Computed properties of Zr2AuGa (Cmmm)

This crystal was modelled from Zr2AuZn (Cmmm) by replacing Zn by Ga.

We optimised the atoms and lattice with plane-wave r2SCAN in our DFT code, keeping the symmetry. For comparison we relaxed it with the hybrid HSE06 (our DFT code).

Computing times, on virtual CPUs of a shared AMD EPYC server
Method | k-points | One run
r2SCAN (our DFT code) | 9×9×13 | 57 s on 1 CPU
r2SCAN+rVV10 (our DFT code) | 9×9×13 | 37 s on 1 CPU
MS-PBEl (VASP) | 9×9×13 | not given
HSE06 (our DFT code) | 7×7×11 | 38 s on 4 CPUs
HSE03 (our DFT code) | 7×7×11 | 36 s on 4 CPUs
One run is the wall time to compute the 4-atom cell from scratch, at fixed geometry with those k-points, plus any analysis of its bands, orbitals and charges, which differs between methods.

The plasma energy is the unscreened one, from the bands' slopes on the Fermi surface, which was sampled on a fine grid of its own, and not on the k-mesh. It is not the plasmon's energy, which is shifted by transitions between bands. Among metals that have been measured, Drude fits to optical data mostly come within 10% of such values for simple and noble metals. They are up to about 40% lower for transition metals and their compounds, and lower still for strongly correlated ones. The mean over directions is a root mean square. Spin-orbit coupling can matter with Au: in tests on metals with 5d elements, it lowered the plasma energy by 5% typically and 17% at most. The product ρλ of resistivity and mean free path follows from the Fermi surface alone, which was sampled on a fine grid of its own, and not on the k-mesh. It assumes one mean free path λ for all electrons, and gives neither ρ nor λ by itself. The smaller it is, the less resistivity a thin film's or wire's surfaces add. As a guide to real films it is rough: among metals that have been measured, fits to resistivity against thickness match it for some, and are larger for most, at times tenfold. The mean over directions is a harmonic one. Spin-orbit coupling can matter with Au: in tests on W and Pt, it raised ρλ by 10 to 25%. HSE06 tends to make a metal's bands too wide and its moments too large, so a GGA is often nearer to measurement.

Property | r2SCAN | HSE06
Formation energy (eV/atom) | −0.568 | −0.547
Volume per atom (Å³) | 19.14 | 19.17
Drude plasma energy (mean over directions), in eV | 5.14 | n/a
Resistivity times mean free path, ρλ (mean over directions), in 10⁻¹⁶ Ω m² | 10.71 | n/a

It has no band gap in r2SCAN, and the states at the Fermi level are mainly Zr d. It has none in HSE06 or HSE03 either.

At 0 K, r2SCAN finds no imaginary vibration at the zone centre, though PBEsol in our DFT code finds an imaginary vibration in a supercell of 64 atoms, which may only come from too few k-points.

The crystal is orthorhombic (Cmmm). Its primitive cell in POSCAR format:
Zr2AuGa
1.0
2.9756 -4.0431 0
2.9756 4.0431 0
0 0 3.1815
Ga Zr Au
1 2 1
Direct
0 0 0.5
0 0.5 0
0.5 0 0
0.5 0.5 0.5